Tetragonal LaSb2O4I from first principles

LaSb2O4I was derived from LaBi2O4I (P4/mmm) by replacing Bi by Sb.

Structure relaxed by r2SCAN in our DFT code. Also run on that structure: the hybrid DD-r2SCANH+SOC (our DFT code). Relaxed separately: the hybrid HSE06 (our DFT code) and PBEsol (our DFT code).

Computing times, on virtual CPUs of a shared AMD EPYC server
Method | k-points | One run
r2SCAN (our DFT code) | 9×9×4 | 49 s on 1 CPU
r2SCAN (VASP) | 9×9×4 | not given
PBEsol (our DFT code) | 9×9×4 | 30 s on 1 CPU
SCAN (VASP) | 9×9×4 | not given
r2SCAN-L (VASP) | 9×9×4 | not given
DD-r2SCANH+SOC (our DFT code) | 5×5×2 | 2 min on 4 CPUs
HSE06 (our DFT code) | 9×9×4 | 54 s on 6 CPUs
One run is the wall time to compute the 8-atom cell from scratch, at fixed geometry with those k-points, plus any analysis of its bands, orbitals and charges, which differs between methods. One run of DD-r2SCANH+SOC (our DFT code) leaves out the run for its permittivity.

The formation energy's elemental references include the I2 molecule. DD-r2SCANH is a dielectric-dependent global hybrid on r2SCAN, whose share of exact exchange is 1/ε∞. By the cell's electronic permittivity in r2SCAN, 1/ε∞ is 13.8%.

The crystal is tetragonal (P4/mmm). Its primitive cell in fractional coordinates:
a, b, c = 3.91, 3.91, 9.669 Å; α, β, γ = 90°, 90°, 90°
O 0 0.5 0.1592
O 0 0.5 0.8408
O 0.5 0 0.1592
O 0.5 0 0.8408
I 0 0 0.5
La 0 0 0
Sb 0.5 0.5 0.2614
Sb 0.5 0.5 0.7386

La has 8 O at 2.49 Å; Sb has 4 I at 3.60 and 4 O at 2.19 Å.

Property | r2SCAN | HSE06 | PBEsol | DD-r2SCANH+SOC
Band gap (eV) | 0.91 | 1.32 | 0.63 | 1.37
Formation energy (eV/atom) | −2.016 | −1.875 | −1.955 | n/a
Volume per atom (Å³) | 18.48 | 18.27 | 17.89 | n/a
Bulk modulus (GPa) | n/a | n/a | 72 | n/a
Harmonic-mean electron mass (m_e) | 0.211 | 0.215 | 0.185 | n/a
Harmonic-mean hole mass (m_e) | 0.59 | 0.55 | 0.78 | n/a
Shear modulus (GPa) | n/a | n/a | 39 | n/a
Debye temperature from elasticity (K) | n/a | n/a | 307 | n/a
Highest TO phonon at Γ (cm⁻¹) | n/a | 528 | 500 | n/a

In r2SCAN the gap is indirect; the valence edge is mainly I p; the conduction edge is mainly Sb p.

At 0 K, PBEsol finds no imaginary vibration at the zone centre, though HSE06 finds it unstable against strain.